Relaxed structures: RbKZn2F6

In RbKZn2F6, every Zn atom was replaced by Mg, Ca or Cd. Each began in the structure of RbKZn2F6, and the atoms and the lattice relaxed within its symmetry.

RbKZn2F6 (Fm-3m), relaxed in PBE (Quantum ESPRESSO):
{"group": "Fm-3m", "cell": {"a": 8.309}, "sites": [["F", "24d", 0, 0.25, 0.25], ["K", "4b", 0, 0, 0.5], ["Rb", "4a", 0, 0, 0], ["Zn", "8c", 0.25, 0.25, 0.25]]}

RbKZn2F6 (Fm-3m), relaxed in vdW-DF2 (SIESTA):
{"group": "Fm-3m", "cell": {"a": 8.415}, "sites": [["F", "24d", 0, 0.25, 0.25], ["K", "4b", 0, 0, 0.5], ["Rb", "4a", 0, 0, 0], ["Zn", "8c", 0.25, 0.25, 0.25]]}

RbKMg2F6 (Fm-3m), relaxed in vdW-DF2 (SIESTA):
{"group": "Fm-3m", "cell": {"a": 8.261}, "sites": [["F", "24d", 0, 0.25, 0.25], ["K", "4b", 0, 0, 0.5], ["Mg", "8c", 0.25, 0.25, 0.25], ["Rb", "4a", 0, 0, 0]]}

RbKCa2F6 (Fm-3m), unstable to distortion according to a learned potential, relaxed in PBEsol (GPAW):
{"group": "Fm-3m", "cell": {"a": 8.848}, "sites": [["Ca", "8c", 0.25, 0.25, 0.25], ["F", "24d", 0, 0.25, 0.25], ["K", "4b", 0, 0, 0.5], ["Rb", "4a", 0, 0, 0]]}

RbKCa2F6 (Fm-3m), unstable to distortion according to a learned potential, relaxed in vdW-DF2 (SIESTA):
{"group": "Fm-3m", "cell": {"a": 9.037}, "sites": [["Ca", "8c", 0.25, 0.25, 0.25], ["F", "24d", 0, 0.25, 0.25], ["K", "4b", 0, 0, 0.5], ["Rb", "4a", 0, 0, 0]]}

RbKCd2F6 (Fm-3m), unstable to distortion according to a learned potential, relaxed in PBEsol (GPAW):
{"group": "Fm-3m", "cell": {"a": 8.785}, "sites": [["Cd", "8c", 0.25, 0.25, 0.25], ["F", "24d", 0, 0.25, 0.25], ["K", "4b", 0, 0, 0.5], ["Rb", "4a", 0, 0, 0]]}

RbKCd2F6 (Fm-3m), unstable to distortion according to a learned potential, relaxed in vdW-DF2 (SIESTA):
{"group": "Fm-3m", "cell": {"a": 9.039}, "sites": [["Cd", "8c", 0.25, 0.25, 0.25], ["F", "24d", 0, 0.25, 0.25], ["K", "4b", 0, 0, 0.5], ["Rb", "4a", 0, 0, 0]]}

RbKCd2F6 (Fm-3m), held on the lattice of RbKZn2F6, relaxed in PBE (Quantum ESPRESSO):
{"group": "Fm-3m", "cell": {"a": 8.309}, "sites": [["Cd", "8c", 0.25, 0.25, 0.25], ["F", "24d", 0, 0.25, 0.25], ["K", "4b", 0, 0, 0.5], ["Rb", "4a", 0, 0, 0]]}

RbKCd2F6 (Fm-3m), held on the lattice of RbKZn2F6, relaxed in PBEsol (GPAW):
{"group": "Fm-3m", "cell": {"a": 8.158}, "sites": [["Cd", "8c", 0.25, 0.25, 0.25], ["F", "24d", 0, 0.25, 0.25], ["K", "4b", 0, 0, 0.5], ["Rb", "4a", 0, 0, 0]]}

RbKCd2F6 (Fm-3m), held on the lattice of RbKZn2F6, relaxed in vdW-DF2 (SIESTA):
{"group": "Fm-3m", "cell": {"a": 8.415}, "sites": [["Cd", "8c", 0.25, 0.25, 0.25], ["F", "24d", 0, 0.25, 0.25], ["K", "4b", 0, 0, 0.5], ["Rb", "4a", 0, 0, 0]]}
